Relaxed structures: ScPtAg

Films of ScPtAg were cut with (001) or (100) faces. Each has the bulk's composition, and bare surfaces. Indices refer to the conventional cell of the ordered crystal (P4/nmm). The in-plane lattice was held at the bulk's, and all atoms relaxed.

The (001) surface of ScPtAg (P4/nmm), 8.7 Å film, relaxed in r2SCAN:
6
Lattice="3.5052 0 0 0 3.5052 0 0 0 20.0399" pbc="T T F"
Pt 0 1.753 6.553
Sc 1.753 0 7.642
Ag 0 1.753 9.387
Ag 1.753 0 10.653
Sc 0 1.753 12.398
Pt 1.753 0 13.486

The (001) surface of ScPtAg (P4/nmm), 8.7 Å film, relaxed in PBEsol:
6
Lattice="3.4678 0 0 0 3.4678 0 0 0 20.0399" pbc="T T F"
Pt 0 1.734 6.57
Sc 1.734 0 7.674
Ag 0 1.734 9.382
Ag 1.734 0 10.658
Sc 0 1.734 12.366
Pt 1.734 0 13.47

The (100) surface of ScPtAg (P4/nmm), 8.7 Å film, relaxed in r2SCAN:
15
Lattice="3.5052 0 0 0 8.7834 0 0 0 19.9352" pbc="T T F"
Ag 0 3.65 6.399
Pt 0 0.813 6.622
Sc 0 6.955 6.634
Ag 1.753 5.04 8.098
Sc 1.753 1.986 8.25
Pt 1.753 7.914 8.234
Pt 0 0.878 9.968
Ag 0 3.733 9.968
Sc 0 6.698 9.968
Sc 1.753 1.986 11.685
Pt 1.753 7.914 11.701
Ag 1.753 5.04 11.837
Pt 0 0.813 13.313
Sc 0 6.955 13.302
Ag 0 3.65 13.537

The (100) surface of ScPtAg (P4/nmm), 8.7 Å film, relaxed in PBEsol:
15
Lattice="3.4678 0 0 0 8.7075 0 0 0 19.9352" pbc="T T F"
Ag 0 3.61 6.456
Pt 0 0.794 6.664
Sc 0 6.871 6.657
Ag 1.734 5.015 8.132
Sc 1.734 1.996 8.265
Pt 1.734 7.86 8.252
Pt 0 0.856 9.968
Ag 0 3.692 9.968
Sc 0 6.629 9.968
Sc 1.734 1.996 11.67
Pt 1.734 7.86 11.683
Ag 1.734 5.015 11.804
Pt 0 0.794 13.271
Sc 0 6.871 13.278
Ag 0 3.61 13.479
